Orthorhombic Ag4Bi from first principles

Ag4Bi was derived from Ag4In (Ccce; itself made from AuSn4 by substitution) by replacing In by Bi.

Method
The geometry is from PBE (VASP, 450 eV cutoff) under symmetry constraints. Values from the machine-learned potential MACE-MPA-0 follow a separate relaxation.

Computing times, on virtual CPUs of a shared server
Method | k-points | One run
PBE (VASP) | 6×6×7 | 3.9 min on 2 CPUs
TPSS (VASP) | 6×6×7 | 5.3 min on 4 CPUs
MACE-MPA-0 | n/a | under 1 s on 1 CPU
One run is the wall time to compute the 10-atom cell from scratch, at fixed geometry with those k-points, plus any analysis of its bands, orbitals and charges, which differs between methods.

A machine-learned potential finds that this structure, once disturbed, distorts and gains at least 51 meV per atom. The density of states is a broadened average over interpolated bands, and can be 20% or more from the value at the Fermi level itself.

Structure
The crystal is orthorhombic, Ccce (No. 68, origin choice 1), with a = 5.709 Å, b = 15.395 Å, c = 5.013 Å. Its sites are Ag 16i (0.130, 0.3311, 0.246); Bi 4a (0, 0, 0).

Properties
Method | Formation energy (eV/atom) | Volume per atom (Å³) | Density of states at E_F (states/eV per atom)
PBE | 0.123 | 22.03 | 0.32
MACE-MPA-0 | 0.123 | 22.15 | n/a

It has no band gap in PBE, and the states at the Fermi level are mainly Bi p, Ag d and Ag p.

Stability
At 0 K, MACE-MPA-0 finds it unstable, with imaginary vibration at the zone centre (down to 48i cm⁻¹). In PBE it is unstable against its elements.